Hexagonal Zr2FeSi3 from first principles

This crystal was derived from Zr2FeAl3 (P63/mmc) by replacing Al by Si.

Our DFT code relaxed the cell in PBEsol, with our DFT code's soft PAW datasets, plane waves to 420 eV, Gaussian smearing of 0.1 eV. A copy was also relaxed with the machine-learned potential MACE-MPA-0, r2SCAN (our DFT code) and SOGGA11 (VASP).

Computing times, on virtual CPUs of a shared AMD EPYC server
Method | k-points | One run
PBEsol (our DFT code) | 7×7×4 | 23 s on 1 CPU
SOGGA11 (VASP) | 7×7×4 | not given
r2SCAN (our DFT code) | 7×7×4 | 16 s on 1 CPU
MACE-MPA-0 | n/a | under 1 s on 1 CPU
PBEsol+DMFT (w2dynamics) | 8×8×4 | not given
One run is the wall time to compute the 12-atom cell from scratch, at fixed geometry with those k-points, plus any analysis of its bands, orbitals and charges, which differs between methods. DMFT's k-points and times are for primitive cells, which can have fewer atoms, and one run covers its bands and all the iterations of its loop.

The properties listed below are for a state with no moment on Fe. SOGGA11 is a GGA of the Minnesota family, which keeps the gradient expansion to second order and was otherwise fitted to molecules. The density of states is a broadened average over interpolated bands, and can be 20% or more from the value at the Fermi level itself.

data_Zr2FeSi3
_symmetry_space_group_name_H-M 'P63/mmc'
_symmetry_Int_Tables_number 194
_cell_length_a 5.079
_cell_length_b 5.079
_cell_length_c 7.686
_cell_angle_alpha 90
_cell_angle_beta 90
_cell_angle_gamma 120
loop_
_atom_site_label
_atom_site_fract_x
_atom_site_fract_y
_atom_site_fract_z
Si1 0.331 0.1655 0.25
Fe1 0 0 0
Zr1 0.3333 0.6667 0.0636

Property | PBEsol | MACE-MPA-0 | r2SCAN | SOGGA11
Formation energy (eV/atom) | −0.782 | −0.630 | −0.593 | −0.568
Volume per atom (Å³) | 14.31 | 14.61 | 14.50 | 15.14
Bulk modulus (GPa) | 178 | 166 | 176 | n/a
Density of states within 0.4 eV of E_F (states/eV per atom) | 0.66 | n/a | 0.63 | 0.70
Shear modulus (GPa) | 106 | 86 | 109 | n/a
Debye temperature from elasticity (K) | 562 | 508 | 570 | n/a
Highest phonon at Γ (cm⁻¹) | 436 | 337 | 427 | n/a

It has no band gap in PBEsol, and the states at the Fermi level are mainly Zr d and Fe d. Dynamical mean-field theory (PBEsol+DMFT in w2dynamics; U = 6.6 eV and J = 0.82 eV on Fe d) describes the paramagnet at 600 K. Such results depend on U and J. The paramagnet is a Fermi liquid. It has a mass enhancement of 1.2 and no large unscreened d moment.

At 0 K, PBEsol finds no imaginary vibration at the zone centre.